Sc2BSi2 (I4/mmm)

This crystal was built from Sc2BC2 (I4/mmm) by replacing C by Si.

Method
We optimised the atoms and lattice with plane-wave PBE in VASP, keeping the symmetry.

Computing times, on virtual CPUs of a shared server
Method | k-points | One run
PBE (VASP) | 9×9×9 | 70 s on 1 CPU
One run is the wall time to compute the 5-atom cell from scratch, at fixed geometry with those k-points, plus any analysis of its bands, orbitals and charges, which differs between methods.

A machine-learned potential finds that this structure, once disturbed, distorts and gains at least 561 meV per atom. The plasma energy is the unscreened one, from the bands' slopes on the Fermi surface, which was sampled on a fine grid of its own, and not on the k-mesh. It is not the plasmon's energy, which is shifted by transitions between bands. Among metals that have been measured, Drude fits to optical data mostly come within 10% of such values for simple and noble metals. They are up to about 40% lower for transition metals and their compounds, and lower still for strongly correlated ones. The mean over directions is a root mean square, and can be far from the value in any one direction: here the values in the basal plane and along c differ by a factor of up to 1.7. The product ρλ of resistivity and mean free path follows from the Fermi surface alone, which was sampled on a fine grid of its own, and not on the k-mesh. It assumes one mean free path λ for all electrons, and gives neither ρ nor λ by itself. The smaller it is, the less resistivity a thin film's or wire's surfaces add. As a guide to real films it is rough: among metals that have been measured, fits to resistivity against thickness match it for some, and are larger for most, at times tenfold. The mean over directions is a harmonic one, and can be far from the value in any one direction: here the values in the basal plane and along c differ by a factor of up to 2.1.

Structure
The crystal is tetragonal (I4/mmm). Its primitive cell in fractional coordinates:
a, b, c = 3.815, 3.815, 6.85 Å; α, β, γ = 106.17°, 106.17°, 90°
B 0 0 0
Si 0.1517 0.1517 0.3034
Si 0.8483 0.8483 0.6966
Sc 0.3631 0.3631 0.7261
Sc 0.6369 0.6369 0.2739

Stability
At 0 K, PBE finds it unstable, with imaginary vibration at the zone centre (down to 51i cm⁻¹).

Properties
Formation energy (eV/atom): PBE gives −0.081
Volume per atom (Å³): PBE gives 18.33
Drude plasma energy (mean over directions), in eV: PBE gives 3.73
Resistivity times mean free path, ρλ (mean over directions), in 10⁻¹⁶ Ω m²: PBE gives 16.7

It has no band gap in PBE, and the states at the Fermi level are mainly Sc d.